Computed properties of NiBiIn4 (P4/mmm)

NiBiIn4 was modelled from NiAgIn4 (P4/mmm) by replacing Ag by Bi.

How was it computed?
We optimised the atoms and lattice with plane-wave r2SCAN in our DFT code, keeping the symmetry. For comparison we relaxed it with the hybrid HSE06 (our DFT code), PBEsol (our DFT code) and the machine-learned potential PET-OMat-S.

Computing times, on virtual CPUs of a shared Intel Xeon server
Method | k-points | One run
r2SCAN (our DFT code) | 8×8×5 | 92 s on 1 CPU
r2SCAN (GPAW) | 8×8×5 | not given
PBEsol (our DFT code) | 8×8×5 | 56 s on 1 CPU
r2SCAN+rVV10 (our DFT code) | 8×8×5 | 67 s on 1 CPU
HSE06 (our DFT code) | 7×7×4 | 82 s on 4 CPUs
HSE12s+SOC (our DFT code) | 7×7×4 | 4.6 min on 12 CPUs
PET-OMat-S | n/a | under 1 s on 1 CPU
PBEsol+DMFT (w2dynamics) | 8×8×4 | not given
One run is the wall time to compute the 6-atom cell from scratch, at fixed geometry with those k-points, plus any analysis of its bands, orbitals and charges, which differs between methods. DMFT's k-points and times are for primitive cells, which can have fewer atoms, and one run covers its bands and all the iterations of its loop.

The properties listed below are for a state with no moment on Ni. HSE06 tends to make a metal's bands too wide and its moments too large, so a GGA is often nearer to measurement. The density of states is a broadened average over interpolated bands, and can be 20% or more from the value at the Fermi level itself.

Where are the atoms?
The crystal is tetragonal (P4/mmm). Its primitive cell in JSON:
{"lattice_angstrom": [[4.4445, 0.0, 0.0], [0.0, 4.4445, 0.0], [0.0, 0.0, 7.7001]], "species": ["Ni", "Bi", "In", "In", "In", "In"], "fractional": [[0.0, 0.0, 0.0], [0.5, 0.5, 0.5], [0.0, 0.5, 0.1967], [0.0, 0.5, 0.8033], [0.5, 0.0, 0.1967], [0.5, 0.0, 0.8033]]}

What does the calculation predict?
Property | r2SCAN | HSE06 | PBEsol | PET-OMat-S
Formation energy (eV/atom) | −0.064 | −0.061 | −0.034 | −0.022
Volume per atom (Å³) | 25.35 | 25.39 | 24.81 | 26.22
Bulk modulus (GPa) | n/a | 57 | 59 | 48
Density of states at E_F (states/eV per atom) | 0.40 | 0.35 | 0.42 | n/a
Shear modulus (GPa) | n/a | n/a | 14 | 16
Debye temperature from elasticity (K) | n/a | n/a | 152 | 162
Highest phonon at Γ (cm⁻¹) | 175 | 172 | 180 | 168

It has no band gap in r2SCAN. It has none in HSE06 or HSE12s+SOC either. Dynamical mean-field theory (PBEsol+DMFT in w2dynamics; U = 8.5 eV and J = 0.93 eV on Ni d) describes the paramagnet at 600 K. Such results depend on U and J. The paramagnet is a Fermi liquid. It has a mass enhancement of 1.1 and no large unscreened d moment.

What is known of its stability?
At 0 K, r2SCAN finds no imaginary vibration at the zone centre.